Ti3Au4Al (I4/mmm)

The starting structure is a calculated one from the Alexandria database (agm006076093).

How was it computed?
PBEsol: plane-wave DFT (our DFT code), gave the structure
HSE06: hybrid DFT (our DFT code), at the PBEsol geometry
PET-OMat-S: machine-learned potential, relaxed for itself

Computing times, on virtual CPUs of a shared AMD EPYC server
Method | k-points | One run
PBEsol (our DFT code) | 9×9×9 | 74 s on 1 CPU
r2SCAN (VASP) | 9×9×9 | not given
HSE06 (our DFT code) | 9×9×9 | 81 s on 16 CPUs
PET-OMat-S | n/a | under 1 s on 1 CPU
PBEsol+DMFT (w2dynamics) | 8×8×8 | not given
One run is the wall time to compute the 8-atom cell from scratch, at fixed geometry with those k-points, plus any analysis of its bands, orbitals and charges, which differs between methods. DMFT's k-points and times are for primitive cells, which can have fewer atoms, and one run covers its bands and all the iterations of its loop.

HSE06 tends to make a metal's bands too wide and its moments too large, so a GGA is often nearer to measurement. The density of states is a broadened average over interpolated bands, and can be 20% or more from the value at the Fermi level itself. Bulk Ti3Au4Al was computed with parallel spins. At its relaxed geometry under PBEsol, one antiparallel start ends within 15 meV per magnetic atom, so the true order is left open.

What does the calculation predict?
Property | PBEsol | HSE06 | PET-OMat-S
Formation energy (eV/atom) | −0.439 | n/a | −0.423
Spin moment per atom (μB) | 0.23 | 0.25 | n/a
Volume per atom (Å³) | 16.45 | n/a | 17.11
Bulk modulus (GPa) | 154 | n/a | 131
Density of states at E_F (states/eV per atom) | 0.77 | 0.39 | n/a

It has no band gap in PBEsol, and the states at the Fermi level are mainly Ti d. It has none in HSE06 either. The hybrid HISS in our DFT code has no result, as its electronic state failed the program's own checks. The force field EAM has no result, as it relaxes the parent to another structure. Dynamical mean-field theory (PBEsol+DMFT in w2dynamics; U = 3.7 eV and J = 0.57 eV on Ti d) describes the paramagnet at 600 K. Such results depend on U and J. The paramagnet is a Fermi liquid. It has a mass enhancement of 1.5 and no large unscreened d moment.

What is known of its stability?
At 0 K, PBEsol finds no imaginary vibration at the zone centre, though PET-OMat-S finds a vibration that is very soft or unstable.

Where are the atoms?
data_Ti3Au4Al
_symmetry_space_group_name_H-M 'I4/mmm'
_symmetry_Int_Tables_number 139
_cell_length_a 4.404
_cell_length_b 4.404
_cell_length_c 13.57
_cell_angle_alpha 90
_cell_angle_beta 90
_cell_angle_gamma 90
loop_
_atom_site_label
_atom_site_fract_x
_atom_site_fract_y
_atom_site_fract_z
Al1 0 0 0.5
Ti1 0 0 0
Ti2 0 0 0.2554
Au1 0 0.5 0.1186